ScLuAl2O6 (R3)

ScLuAl2O6 was built from ScGaAl2O6 (R3; itself made from Al2O3 by substitution) by replacing Ga by Lu.

Method
PBE: plane-wave DFT (VASP), gave the structure
MACE-MPA-0: machine-learned potential, relaxed for itself

Computing times, on virtual CPUs of a shared server
Method | k-points | One run
PBE (VASP) | 6×6×6 | 3.6 min on 1 CPU
MACE-MPA-0 | n/a | under 1 s on 1 CPU
One run is the wall time to compute the 10-atom cell from scratch, at fixed geometry with those k-points, plus any analysis of its bands, orbitals and charges, which differs between methods.

PBE (VASP): With the Lu_3 pseudopotential, Lu's bonds to O and F come out up to about 1% shorter than in all-electron runs with the same functional, and volumes up to 4% smaller. In PBE, the conduction edge lies off the points of symmetry and was only roughly located, which at times puts the electron mass 10% or more off.

Structure
data_ScLuAl2O6
_symmetry_space_group_name_H-M 'R3'
_symmetry_Int_Tables_number 146
_cell_length_a 5.135
_cell_length_b 5.135
_cell_length_c 14.002
_cell_angle_alpha 90
_cell_angle_beta 90
_cell_angle_gamma 120
loop_
_atom_site_label
_atom_site_fract_x
_atom_site_fract_y
_atom_site_fract_z
O1 0.3511 0.2906 0.0889
O2 0.3146 0.0193 0.2434
Al1 0 0 0.846
Al2 0 0 0.1532
Sc1 0 0 0.638
Lu1 0 0 0.3659

Lu has 6 O at 2.13 to 2.33 Å; Sc has 6 O at 2.05 to 2.24 Å; Al has 6 O at 1.90 to 2.01 Å.

Properties
Band gap (eV): PBE gives 4.70
Formation energy (eV/atom): PBE gives −3.245, MACE-MPA-0 gives −3.395
Volume per atom (Å³): PBE gives 10.66, MACE-MPA-0 gives 10.63
Bulk modulus (GPa): MACE-MPA-0 gives 188
Harmonic-mean electron mass (m_e): PBE gives 3.303

In PBE the gap is nearly direct; the valence edge is mainly O p; the conduction edge is mainly Sc d.

Stability
At 0 K, MACE-MPA-0 finds no imaginary vibration in a supercell of 80 atoms.